Relaxed structures: Ta2C

In Ta2C, every Ta atom was replaced by V or Nb. Each began in the structure of Ta2C, and the atoms and the lattice relaxed within its symmetry.

Ta2C (P-3m1), relaxed in TPSS (VASP):
{"group": "P-3m1", "cell": {"a": 3.112, "c": 4.95}, "sites": [["C", "1a", 0, 0, 0], ["Ta", "2d", "1/3", "2/3", 0.2541]]}

V2C (P-3m1), relaxed in TPSS (VASP):
{"group": "P-3m1", "cell": {"a": 2.877, "c": 4.503}, "sites": [["C", "1a", 0, 0, 0], ["V", "2d", "1/3", "2/3", 0.2566]]}

Nb2C (P-3m1), relaxed in rev-vdW-DF2 (VASP):
{"group": "P-3m1", "cell": {"a": 3.124, "c": 4.967}, "sites": [["C", "1a", 0, 0, 0], ["Nb", "2d", "1/3", "2/3", 0.251]]}

Nb2C (P-3m1), relaxed in TPSS (VASP):
{"group": "P-3m1", "cell": {"a": 3.143, "c": 4.993}, "sites": [["C", "1a", 0, 0, 0], ["Nb", "2d", "1/3", "2/3", 0.2526]]}

Nb2C (P-3m1), relaxed in AM05 (SIESTA):
{"group": "P-3m1", "cell": {"a": 3.109, "c": 4.946}, "sites": [["C", "1a", 0, 0, 0], ["Nb", "2d", "1/3", "2/3", 0.2504]]}

V2C (P-3m1), held on the lattice of Ta2C, relaxed in r2SCAN (VASP):
{"group": "P-3m1", "cell": {"a": 3.114, "c": 4.946}, "sites": [["C", "1a", 0, 0, 0], ["V", "2d", "1/3", "2/3", 0.2094]]}

V2C (P-3m1), held on the lattice of Ta2C, relaxed in TPSS (VASP):
{"group": "P-3m1", "cell": {"a": 3.112, "c": 4.95}, "sites": [["C", "1a", 0, 0, 0], ["V", "2d", "1/3", "2/3", 0.217]]}

V2C (P-3m1), held on the lattice of Ta2C, relaxed in AM05 (SIESTA):
{"group": "P-3m1", "cell": {"a": 3.091, "c": 4.918}, "sites": [["C", "1a", 0, 0, 0], ["V", "2d", "1/3", "2/3", 0.2136]]}
